Relaxed structures: LaVO4

The crystal structure of LaVO4 at 1.5 GPa was changed from I41/amd to P2/c or I41/a. The composition was held, and the atoms and the lattice relaxed at 1.5 GPa within each structure's symmetry.

LaVO4 (I41/amd), at 1.5 GPa, relaxed in SCAN+rVV10 (VASP):
{"group": "I4_1/amd", "origin": 2, "cell": {"a": 7.386, "c": 6.524}, "sites": [["La", "4b", 0, 0.25, 0.375], ["O", "16h", 0, 0.0711, 0.7084], ["V", "4a", 0, 0.25, 0.875]]}

LaVO4 (P4/nbm), at 1.5 GPa, relaxed in r2SCAN (our DFT code):
{"group": "P4/nbm", "origin": 2, "cell": {"a": 5.765, "c": 4.775}, "sites": [["La", "2a", 0.25, 0.25, 0], ["O", "8m", 0.0871, 0.5871, 0.2702], ["V", "2d", 0.25, 0.75, 0.5]]}

LaVO4 (P4/nbm), at 1.5 GPa, relaxed in PBEsol (our DFT code):
{"group": "P4/nbm", "origin": 2, "cell": {"a": 5.714, "c": 4.753}, "sites": [["La", "2a", 0.25, 0.25, 0], ["O", "8m", 0.0857, 0.5857, 0.2688], ["V", "2d", 0.25, 0.75, 0.5]]}

LaVO4 (P4/nbm), at 1.5 GPa, relaxed in SCAN+rVV10 (VASP):
{"group": "P4/nbm", "origin": 2, "cell": {"a": 5.731, "c": 4.783}, "sites": [["La", "2a", 0.25, 0.25, 0], ["O", "8m", 0.086, 0.586, 0.2698], ["V", "2d", 0.25, 0.75, 0.5]]}

LaVO4 (I41/a), at 1.5 GPa, relaxed in r2SCAN (our DFT code):
{"group": "I4_1/a", "origin": 2, "cell": {"a": 5.182, "c": 11.901}, "sites": [["La", "4a", 0, 0.25, 0.125], ["O", "16f", 0.1277, 0.4978, 0.7028], ["V", "4b", 0, 0.25, 0.625]]}

LaVO4 (I41/a), at 1.5 GPa, relaxed in PBEsol (our DFT code):
{"group": "I4_1/a", "origin": 2, "cell": {"a": 5.15, "c": 11.804}, "sites": [["La", "4a", 0, 0.25, 0.125], ["O", "16f", 0.1296, 0.4989, 0.7035], ["V", "4b", 0, 0.25, 0.625]]}

LaVO4 (I41/a), at 1.5 GPa, relaxed in SCAN+rVV10 (VASP):
{"group": "I4_1/a", "origin": 2, "cell": {"a": 5.168, "c": 11.822}, "sites": [["La", "4a", 0, 0.25, 0.125], ["O", "16f", 0.13, 0.4979, 0.7035], ["V", "4b", 0, 0.25, 0.625]]}
